Tetragonal MgCo2B2 from first principles

The starting structure is a calculated one from the Open Quantum Materials Database.

We optimised the atoms and lattice with plane-wave r2SCAN in our DFT code, keeping the symmetry. For comparison we relaxed it with PBEsol (our DFT code).

Computing times, on virtual CPUs of a shared AMD EPYC server
Method | k-points | One run
r2SCAN (our DFT code) | 11×11×11 | 22 s on 1 CPU
PBEsol (our DFT code) | 11×11×11 | 19 s on 1 CPU
r2SCAN+rVV10 (our DFT code) | 11×11×11 | 17 s on 1 CPU
TM (VASP) | 11×11×11 | not given
HSE06 (our DFT code) | 9×9×9 | 26 s on 4 CPUs
HISS+SOC (our DFT code) | 9×9×9 | 1.9 min on 12 CPUs
RPA@r2SCAN (VASP) | n/a | not given
PBEsol+DMFT (w2dynamics) | 18×18×18 | not given
One run is the wall time to compute the 5-atom cell from scratch, at fixed geometry with those k-points, plus any analysis of its bands, orbitals and charges, which differs between methods. The RPA's time for a cell covers about twenty starts of its program, on the primitive cell and several k-meshes, which count as one run. DMFT's k-points and times are for primitive cells, which can have fewer atoms, and one run covers its bands and all the iterations of its loop.

The properties listed below are for a state with no moment on Co. The plasma energy is the unscreened one, from the bands' slopes on the Fermi surface, which was sampled on a fine grid of its own, and not on the k-mesh. It is not the plasmon's energy, which is shifted by transitions between bands. Among metals that have been measured, Drude fits to optical data mostly come within 10% of such values for simple and noble metals. They are up to about 40% lower for transition metals and their compounds, and lower still for strongly correlated ones. The mean over directions is a root mean square, and can be far from the value in any one direction: here the values in the basal plane and along c differ by a factor of up to 1.6. The resistivity is only the part that phonons cause in a perfect, ordered crystal, by the Boltzmann equation with harmonic phonons and no thermal expansion. In tests, half of 74 compounds measured 1.1 to 2 times r2SCAN's value, or 1.2 to 2.1 times PBEsol's, in part from their defects. A quarter measured more, carbides often several times as much, and a few about a third less than was computed. The mean over directions is the inverse of the mean conductivity, and is near a polycrystal's value.

Method | Formation energy (eV/atom) | Volume per atom (Å³) | Resistivity from phonons at 300 K (mean over directions), in μΩ cm | Drude plasma energy (mean over directions), in eV
r2SCAN | −0.241 | 9.63 | 11.1 | 3.27
PBEsol | −0.344 | 9.55 | 11.8 | 3.17

It has no band gap in r2SCAN, and the states at the Fermi level are mainly Co d. It has none in HSE06 or HISS+SOC either. Dynamical mean-field theory (PBEsol+DMFT in w2dynamics; U = 7.3 eV and J = 0.88 eV on Co d) describes the paramagnet at 600 K. Such results depend on U and J. The paramagnet is a Fermi liquid. It has a mass enhancement of 1.2 and no large unscreened d moment.

At 0 K, r2SCAN finds no imaginary vibration in a supercell of 320 atoms. The RPA's numerical error is about 5 meV per atom in a crystal with a clear gap and 15 in one without, or at times three times that, so it doesn't resolve smaller differences. Its formation energies count from magnetic elements whose own energies can be 0.1 to 0.2 eV per atom off. In RPA@r2SCAN (VASP), at the r2SCAN geometry, this crystal's formation energy from the elements is −0.206 eV/atom.

Tetragonal, I4/mmm (No. 139), with a = 3.435 Å, c = 8.157 Å
B 4e (0, 0, 0.381)
Mg 2a (0, 0, 0)
Co 4d (0, 1/2, 1/4)